Relaxed structures: Ca3SnO

A uniaxial stress strained Ca3SnO along [111]. Positive strain is tensile. The atoms and the rest of the lattice relaxed, so that the only stress is the imposed one.

Ca3SnO (Pm-3m), relaxed in LDA (VASP):
{"group": "Pm-3m", "cell": {"a": 4.712}, "sites": [["Ca", "3c", 0, 0.5, 0.5], ["O", "1b", 0.5, 0.5, 0.5], ["Sn", "1a", 0, 0, 0]]}

Ca3SnO (Pm-3m), relaxed in r2SCAN-L (VASP):
{"group": "Pm-3m", "cell": {"a": 4.809}, "sites": [["Ca", "3c", 0, 0.5, 0.5], ["O", "1b", 0.5, 0.5, 0.5], ["Sn", "1a", 0, 0, 0]]}

Ca3SnO (Pm-3m), relaxed in HSE12s (VASP):
{"group": "Pm-3m", "cell": {"a": 4.83}, "sites": [["Ca", "3c", 0, 0.5, 0.5], ["O", "1b", 0.5, 0.5, 0.5], ["Sn", "1a", 0, 0, 0]]}

Ca3SnO (Pm-3m), relaxed in WC (SIESTA):
{"group": "Pm-3m", "cell": {"a": 4.78}, "sites": [["Ca", "3c", 0, 0.5, 0.5], ["O", "1b", 0.5, 0.5, 0.5], ["Sn", "1a", 0, 0, 0]]}

Ca3SnO (Pm-3m), -1.5% uniaxial strain along [111], relaxed in HSE06 (VASP):
{"group": "R-3m", "cell": {"a": 6.849, "c": 8.244}, "sites": [["Ca", "9e", 0, 0.5, 0], ["O", "3b", 0, 0, 0.5], ["Sn", "3a", 0, 0, 0]]}

Ca3SnO (Pm-3m), -1.5% uniaxial strain along [111], relaxed in PBEsol (Quantum ESPRESSO):
{"group": "R-3m", "cell": {"a": 6.766, "c": 8.143}, "sites": [["Ca", "9e", 0, 0.5, 0], ["O", "3b", 0, 0, 0.5], ["Sn", "3a", 0, 0, 0]]}

Ca3SnO (Pm-3m), -1.5% uniaxial strain along [111], relaxed in r2SCAN (VASP):
{"group": "R-3m", "cell": {"a": 6.842, "c": 8.234}, "sites": [["Ca", "9e", 0, 0.5, 0], ["O", "3b", 0, 0, 0.5], ["Sn", "3a", 0, 0, 0]]}

Ca3SnO (Pm-3m), -1.5% uniaxial strain along [111], relaxed in LDA (VASP):
{"group": "R-3m", "cell": {"a": 6.682, "c": 8.041}, "sites": [["Ca", "9e", 0, 0.5, 0], ["O", "3b", 0, 0, 0.5], ["Sn", "3a", 0, 0, 0]]}

Ca3SnO (Pm-3m), -1.5% uniaxial strain along [111], relaxed in r2SCAN-L (VASP):
{"group": "R-3m", "cell": {"a": 6.817, "c": 8.204}, "sites": [["Ca", "9e", 0, 0.5, 0], ["O", "3b", 0, 0, 0.5], ["Sn", "3a", 0, 0, 0]]}

Ca3SnO (Pm-3m), -1.5% uniaxial strain along [111], relaxed in HSE12s (VASP):
{"group": "R-3m", "cell": {"a": 6.846, "c": 8.241}, "sites": [["Ca", "9e", 0, 0.5, 0], ["O", "3b", 0, 0, 0.5], ["Sn", "3a", 0, 0, 0]]}

Ca3SnO (Pm-3m), -1.5% uniaxial strain along [111], relaxed in WC (SIESTA):
{"group": "R-3m", "cell": {"a": 6.776, "c": 8.155}, "sites": [["Ca", "9e", 0, 0.5, 0], ["O", "3b", 0, 0, 0.5], ["Sn", "3a", 0, 0, 0]]}

Ca3SnO (Pm-3m), -0.75% uniaxial strain along [111], relaxed in HSE06 (VASP):
{"group": "R-3m", "cell": {"a": 6.841, "c": 8.307}, "sites": [["Ca", "9e", 0, 0.5, 0], ["O", "3b", 0, 0, 0.5], ["Sn", "3a", 0, 0, 0]]}

Ca3SnO (Pm-3m), -0.75% uniaxial strain along [111], relaxed in PBEsol (Quantum ESPRESSO):
{"group": "R-3m", "cell": {"a": 6.758, "c": 8.205}, "sites": [["Ca", "9e", 0, 0.5, 0], ["O", "3b", 0, 0, 0.5], ["Sn", "3a", 0, 0, 0]]}

Ca3SnO (Pm-3m), -0.75% uniaxial strain along [111], relaxed in r2SCAN (VASP):
{"group": "R-3m", "cell": {"a": 6.833, "c": 8.297}, "sites": [["Ca", "9e", 0, 0.5, 0], ["O", "3b", 0, 0, 0.5], ["Sn", "3a", 0, 0, 0]]}

Ca3SnO (Pm-3m), -0.75% uniaxial strain along [111], relaxed in LDA (VASP):
{"group": "R-3m", "cell": {"a": 6.673, "c": 8.102}, "sites": [["Ca", "9e", 0, 0.5, 0], ["O", "3b", 0, 0, 0.5], ["Sn", "3a", 0, 0, 0]]}

Ca3SnO (Pm-3m), -0.75% uniaxial strain along [111], relaxed in r2SCAN-L (VASP):
{"group": "R-3m", "cell": {"a": 6.808, "c": 8.266}, "sites": [["Ca", "9e", 0, 0.5, 0], ["O", "3b", 0, 0, 0.5], ["Sn", "3a", 0, 0, 0]]}

Ca3SnO (Pm-3m), -0.75% uniaxial strain along [111], relaxed in HSE12s (VASP):
{"group": "R-3m", "cell": {"a": 6.839, "c": 8.304}, "sites": [["Ca", "9e", 0, 0.5, 0], ["O", "3b", 0, 0, 0.5], ["Sn", "3a", 0, 0, 0]]}

Ca3SnO (Pm-3m), -0.75% uniaxial strain along [111], relaxed in WC (SIESTA):
{"group": "R-3m", "cell": {"a": 6.768, "c": 8.217}, "sites": [["Ca", "9e", 0, 0.5, 0], ["O", "3b", 0, 0, 0.5], ["Sn", "3a", 0, 0, 0]]}

Ca3SnO (Pm-3m), +0.75% uniaxial strain along [111], relaxed in HSE06 (VASP):
{"group": "R-3m", "cell": {"a": 6.827, "c": 8.433}, "sites": [["Ca", "9e", 0, 0.5, 0], ["O", "3b", 0, 0, 0.5], ["Sn", "3a", 0, 0, 0]]}

Ca3SnO (Pm-3m), +0.75% uniaxial strain along [111], relaxed in PBEsol (Quantum ESPRESSO):
{"group": "R-3m", "cell": {"a": 6.742, "c": 8.329}, "sites": [["Ca", "9e", 0, 0.5, 0], ["O", "3b", 0, 0, 0.5], ["Sn", "3a", 0, 0, 0]]}

Ca3SnO (Pm-3m), +0.75% uniaxial strain along [111], relaxed in r2SCAN (VASP):
{"group": "R-3m", "cell": {"a": 6.818, "c": 8.422}, "sites": [["Ca", "9e", 0, 0.5, 0], ["O", "3b", 0, 0, 0.5], ["Sn", "3a", 0, 0, 0]]}

Ca3SnO (Pm-3m), +0.75% uniaxial strain along [111], relaxed in LDA (VASP):
{"group": "R-3m", "cell": {"a": 6.656, "c": 8.224}, "sites": [["Ca", "9e", 0, 0.5, 0], ["O", "3b", 0, 0, 0.5], ["Sn", "3a", 0, 0, 0]]}

Ca3SnO (Pm-3m), +0.75% uniaxial strain along [111], relaxed in r2SCAN-L (VASP):
{"group": "R-3m", "cell": {"a": 6.793, "c": 8.391}, "sites": [["Ca", "9e", 0, 0.5, 0], ["O", "3b", 0, 0, 0.5], ["Sn", "3a", 0, 0, 0]]}

Ca3SnO (Pm-3m), +0.75% uniaxial strain along [111], relaxed in HSE12s (VASP):
{"group": "R-3m", "cell": {"a": 6.823, "c": 8.43}, "sites": [["Ca", "9e", 0, 0.5, 0], ["O", "3b", 0, 0, 0.5], ["Sn", "3a", 0, 0, 0]]}

Ca3SnO (Pm-3m), +0.75% uniaxial strain along [111], relaxed in WC (SIESTA):
{"group": "R-3m", "cell": {"a": 6.752, "c": 8.341}, "sites": [["Ca", "9e", 0, 0.5, 0], ["O", "3b", 0, 0, 0.5], ["Sn", "3a", 0, 0, 0]]}

Ca3SnO (Pm-3m), +1.5% uniaxial strain along [111], relaxed in HSE06 (VASP):
{"group": "R-3m", "cell": {"a": 6.819, "c": 8.496}, "sites": [["Ca", "9e", 0, 0.5, 0], ["O", "3b", 0, 0, 0.5], ["Sn", "3a", 0, 0, 0]]}

Ca3SnO (Pm-3m), +1.5% uniaxial strain along [111], relaxed in PBEsol (Quantum ESPRESSO):
{"group": "R-3m", "cell": {"a": 6.735, "c": 8.391}, "sites": [["Ca", "9e", 0, 0.5, 0], ["O", "3b", 0, 0, 0.5], ["Sn", "3a", 0, 0, 0]]}

Ca3SnO (Pm-3m), +1.5% uniaxial strain along [111], relaxed in r2SCAN (VASP):
{"group": "R-3m", "cell": {"a": 6.811, "c": 8.485}, "sites": [["Ca", "9e", 0, 0.5, 0], ["O", "3b", 0, 0, 0.5], ["Sn", "3a", 0, 0, 0]]}

Ca3SnO (Pm-3m), +1.5% uniaxial strain along [111], relaxed in LDA (VASP):
{"group": "R-3m", "cell": {"a": 6.648, "c": 8.285}, "sites": [["Ca", "9e", 0, 0.5, 0], ["O", "3b", 0, 0, 0.5], ["Sn", "3a", 0, 0, 0]]}

Ca3SnO (Pm-3m), +1.5% uniaxial strain along [111], relaxed in r2SCAN-L (VASP):
{"group": "R-3m", "cell": {"a": 6.785, "c": 8.454}, "sites": [["Ca", "9e", 0, 0.5, 0], ["O", "3b", 0, 0, 0.5], ["Sn", "3a", 0, 0, 0]]}

Ca3SnO (Pm-3m), +1.5% uniaxial strain along [111], relaxed in HSE12s (VASP):
{"group": "R-3m", "cell": {"a": 6.817, "c": 8.492}, "sites": [["Ca", "9e", 0, 0.5, 0], ["O", "3b", 0, 0, 0.5], ["Sn", "3a", 0, 0, 0]]}

Ca3SnO (Pm-3m), +1.5% uniaxial strain along [111], relaxed in WC (SIESTA):
{"group": "R-3m", "cell": {"a": 6.745, "c": 8.403}, "sites": [["Ca", "9e", 0, 0.5, 0], ["O", "3b", 0, 0, 0.5], ["Sn", "3a", 0, 0, 0]]}

Ca3SnO (Pm-3m), +1.5% uniaxial strain along [111], other dimensions held, relaxed in HSE06 (VASP):
{"group": "R-3m", "cell": {"a": 6.834, "c": 8.496}, "sites": [["Ca", "9e", 0, 0.5, 0], ["O", "3b", 0, 0, 0.5], ["Sn", "3a", 0, 0, 0]]}

Ca3SnO (Pm-3m), +1.5% uniaxial strain along [111], other dimensions held, relaxed in PBEsol (Quantum ESPRESSO):
{"group": "R-3m", "cell": {"a": 6.75, "c": 8.391}, "sites": [["Ca", "9e", 0, 0.5, 0], ["O", "3b", 0, 0, 0.5], ["Sn", "3a", 0, 0, 0]]}

Ca3SnO (Pm-3m), +1.5% uniaxial strain along [111], other dimensions held, relaxed in r2SCAN (VASP):
{"group": "R-3m", "cell": {"a": 6.826, "c": 8.485}, "sites": [["Ca", "9e", 0, 0.5, 0], ["O", "3b", 0, 0, 0.5], ["Sn", "3a", 0, 0, 0]]}

Ca3SnO (Pm-3m), +1.5% uniaxial strain along [111], other dimensions held, relaxed in LDA (VASP):
{"group": "R-3m", "cell": {"a": 6.665, "c": 8.285}, "sites": [["Ca", "9e", 0, 0.5, 0], ["O", "3b", 0, 0, 0.5], ["Sn", "3a", 0, 0, 0]]}

Ca3SnO (Pm-3m), +1.5% uniaxial strain along [111], other dimensions held, relaxed in r2SCAN-L (VASP):
{"group": "R-3m", "cell": {"a": 6.8, "c": 8.454}, "sites": [["Ca", "9e", 0, 0.5, 0], ["O", "3b", 0, 0, 0.5], ["Sn", "3a", 0, 0, 0]]}

Ca3SnO (Pm-3m), +1.5% uniaxial strain along [111], other dimensions held, relaxed in HSE12s (VASP):
{"group": "R-3m", "cell": {"a": 6.832, "c": 8.492}, "sites": [["Ca", "9e", 0, 0.5, 0], ["O", "3b", 0, 0, 0.5], ["Sn", "3a", 0, 0, 0]]}

Ca3SnO (Pm-3m), +1.5% uniaxial strain along [111], other dimensions held, relaxed in WC (SIESTA):
{"group": "R-3m", "cell": {"a": 6.76, "c": 8.403}, "sites": [["Ca", "9e", 0, 0.5, 0], ["O", "3b", 0, 0, 0.5], ["Sn", "3a", 0, 0, 0]]}
